Relaxed structures: ZrSi

The crystal structure of ZrSi was changed from Cmcm to zinc blende, Pnma, CsCl type or rocksalt. The composition was held, and the atoms and the lattice relaxed within each structure's symmetry.

ZrSi (Cmcm), relaxed in optPBE-vdW (VASP):
{"group": "Cmcm", "cell": {"a": 3.798, "b": 9.995, "c": 3.775}, "sites": [["Si", "4c", 0, 0.4204, 0.75], ["Zr", "4c", 0, 0.1452, 0.75]]}

ZrSi (Cmcm), relaxed in WC (SIESTA):
{"group": "Cmcm", "cell": {"a": 3.745, "b": 9.902, "c": 3.747}, "sites": [["Si", "4c", 0, 0.4207, 0.25], ["Zr", "4c", 0, 0.1453, 0.25]]}

ZrSi (F-43m), unstable to distortion according to a learned potential, relaxed in r2SCAN (VASP):
{"group": "F-43m", "cell": {"a": 6.095}, "sites": [["Si", "4d", 0.25, 0.25, 0.75], ["Zr", "4a", 0, 0, 0]]}

ZrSi (F-43m), unstable to distortion according to a learned potential, relaxed in optPBE-vdW (VASP):
{"group": "F-43m", "cell": {"a": 6.111}, "sites": [["Si", "4d", 0.25, 0.25, 0.75], ["Zr", "4a", 0, 0, 0]]}

ZrSi (F-43m), unstable to distortion according to a learned potential, relaxed in LDA (Quantum ESPRESSO):
{"group": "F-43m", "cell": {"a": 5.961}, "sites": [["Si", "4d", 0.25, 0.25, 0.75], ["Zr", "4a", 0, 0, 0]]}

ZrSi (F-43m), unstable to distortion according to a learned potential, relaxed in WC (SIESTA):
{"group": "F-43m", "cell": {"a": 6.017}, "sites": [["Si", "4d", 0.25, 0.25, 0.75], ["Zr", "4a", 0, 0, 0]]}

ZrSi (Pnma), relaxed in optPBE-vdW (VASP):
{"group": "Pnma", "cell": {"a": 7.051, "b": 3.816, "c": 5.34}, "sites": [["Si", "4c", 0.0434, 0.25, 0.6391], ["Zr", "4c", 0.1758, 0.25, 0.1253]]}

ZrSi (Pnma), relaxed in WC (SIESTA):
{"group": "Pnma", "cell": {"a": 6.964, "b": 3.782, "c": 5.287}, "sites": [["Si", "4c", 0.043, 0.25, 0.6391], ["Zr", "4c", 0.1759, 0.25, 0.1257]]}

ZrSi (Pm-3m), unstable to distortion according to a learned potential, relaxed in r2SCAN (VASP):
{"group": "Pm-3m", "cell": {"a": 3.313}, "sites": [["Si", "1b", 0.5, 0.5, 0.5], ["Zr", "1a", 0, 0, 0]]}

ZrSi (Pm-3m), unstable to distortion according to a learned potential, relaxed in optPBE-vdW (VASP):
{"group": "Pm-3m", "cell": {"a": 3.333}, "sites": [["Si", "1b", 0.5, 0.5, 0.5], ["Zr", "1a", 0, 0, 0]]}

ZrSi (Pm-3m), unstable to distortion according to a learned potential, relaxed in LDA (Quantum ESPRESSO):
{"group": "Pm-3m", "cell": {"a": 3.259}, "sites": [["Si", "1b", 0.5, 0.5, 0.5], ["Zr", "1a", 0, 0, 0]]}

ZrSi (Pm-3m), unstable to distortion according to a learned potential, relaxed in WC (SIESTA):
{"group": "Pm-3m", "cell": {"a": 3.291}, "sites": [["Si", "1b", 0.5, 0.5, 0.5], ["Zr", "1a", 0, 0, 0]]}

ZrSi (Fm-3m), relaxed in r2SCAN (VASP):
{"group": "Fm-3m", "cell": {"a": 5.403}, "sites": [["Si", "4b", 0, 0, 0.5], ["Zr", "4a", 0, 0, 0]]}

ZrSi (Fm-3m), relaxed in PBEsol (VASP):
{"group": "Fm-3m", "cell": {"a": 5.344}, "sites": [["Si", "4b", 0, 0, 0.5], ["Zr", "4a", 0, 0, 0]]}

ZrSi (Fm-3m), relaxed in optPBE-vdW (VASP):
{"group": "Fm-3m", "cell": {"a": 5.422}, "sites": [["Si", "4b", 0, 0, 0.5], ["Zr", "4a", 0, 0, 0]]}

ZrSi (Fm-3m), relaxed in WC (SIESTA):
{"group": "Fm-3m", "cell": {"a": 5.352}, "sites": [["Si", "4b", 0, 0, 0.5], ["Zr", "4a", 0, 0, 0]]}
